Mg2VO3 (Immm)

The starting structure is a calculated one from the Open Quantum Materials Database.

How was it computed?
Our DFT code relaxed the cell in r2SCAN, with our DFT code's soft PAW datasets, plane waves to 500 eV, Gaussian smearing of 0.1 eV. A copy was also relaxed with the hybrid HSE06 (our DFT code) and PBEsol (our DFT code).

Computing times, on virtual CPUs of a shared AMD EPYC server
Method | k-points | One run
r2SCAN (our DFT code) | 8×8×7 | 73 s on 2 CPUs
PBEsol (our DFT code) | 8×8×7 | 1.9 min on 1 CPU
LAK (VASP) | 8×8×7 | not given
MGGAC (VASP) | 8×8×7 | not given
HSE06 (our DFT code) | 8×8×7 | 60 s on 12 CPUs
PBEsol+DMFT (w2dynamics) | 12×12×12 | not given
One run is the wall time to compute the 12-atom cell from scratch, at fixed geometry with those k-points, plus any analysis of its bands, orbitals and charges, which differs between methods. DMFT's k-points and times are for primitive cells, which can have fewer atoms, and one run covers its bands and all the iterations of its loop.

Bulk Mg2VO3 was computed with one antiparallel order, which can lower its symmetry. At its relaxed geometry under PBEsol, the parallel order ends about 375 meV per magnetic atom higher, and no other order was tried.

What does the calculation predict?
Band gap (eV): r2SCAN gives 2.11, HSE06 gives 3.27, PBEsol gives 1.07
Formation energy (eV/atom): r2SCAN gives −2.715, HSE06 gives −2.699, PBEsol gives −2.387
Volume per atom (Å³): r2SCAN gives 9.50, HSE06 gives 9.50, PBEsol gives 9.35
Bulk modulus (GPa): PBEsol gives 172
Harmonic-mean electron mass (m_e): r2SCAN gives 0.389, HSE06 gives 0.374, PBEsol gives 0.390
Harmonic-mean hole mass (m_e): HSE06 gives 3.50, PBEsol gives 1.98

In r2SCAN the gap is indirect; the valence edge is mainly V d; the conduction edge is mainly O s and Mg s. Dynamical mean-field theory (PBEsol+DMFT in w2dynamics; U = 5.8 eV and J = 0.64 eV on V d; a static U of 8 eV on O p) describes the paramagnet at 600 K. Such results depend on U and J, and a gap is typically 0.6 eV off. The paramagnet is an insulator, whose states are 89% V d just below the gap and 86% just above. It has a gap of about 3.1 eV and unscreened d moments of up to 2.9 μB.

What is known of its stability?
At 0 K, r2SCAN finds no imaginary vibration at the zone centre.

Where are the atoms?
The crystal is orthorhombic (Immm). Its 12-atom cell in extended XYZ format, in Å:
12
Lattice="-1.4796 2.1256 4.5303 1.4796 -2.1256 4.5303 2.9592 4.2513 0" pbc="T T T"
O 1.48 0 4.53
O 0 2.126 6.1
O 2.959 2.126 2.96
O 1.48 4.251 4.53
O 2.959 2.126 6.1
O 0 2.126 2.96
Mg 0 0 3.025
Mg 0 0 6.036
Mg 1.48 2.126 7.555
Mg 1.48 2.126 1.506
V 0 0 0
V 1.48 2.126 4.53